CaCO (I4mm)

The starting structure is that of SrN2 (I4/mmm), with N replaced by equal parts of C and O and Sr replaced by Ca in one ordered arrangement.

Structure relaxed by PBEsol in the program GPAW. Relaxed separately: the machine-learned potential MACE-MPA-0.

Computing times, on virtual CPUs of a shared server
Method | k-points | One run
PBEsol (GPAW) | 13×13×13 | 2.2 min on 2 CPUs
MACE-MPA-0 | n/a | under 1 s on 1 CPU
One run is the wall time to compute the 3-atom cell from scratch, at fixed geometry with those k-points, plus any analysis of its bands, orbitals and charges, which differs between methods.

The density of states is a broadened average over interpolated bands, and can be 20% or more from the value at the Fermi level itself. The formation energy's elemental references include diamond-cubic C. The Fermi velocity is from interpolated bands, which at times puts it 10 to 20% too low.

{"space_group": "I4mm (No. 107)", "abc_angstrom": [3.616, 3.616, 6.054], "angles": [90, 90, 90], "sites": [["C", "2a", 0, 0, 0.6065], ["O", "2a", 0, 0, 0.3945], ["Ca", "2a", 0, 0, 0.999]]}

Property | Method and value
Formation energy (eV/atom) | PBEsol gives −0.731, MACE-MPA-0 gives −0.987
Volume per atom (Å³) | PBEsol gives 13.19, MACE-MPA-0 gives 14.52
Bulk modulus (GPa) | MACE-MPA-0 gives 93
Density of states at E_F (states/eV per atom) | PBEsol gives 0.46
Mean Fermi velocity (10⁵ m/s) | PBEsol gives 4.6

It has no band gap in PBEsol, and the states at the Fermi level are mainly C p and O p.

At 0 K, MACE-MPA-0 finds no imaginary vibration in a supercell of 24 atoms.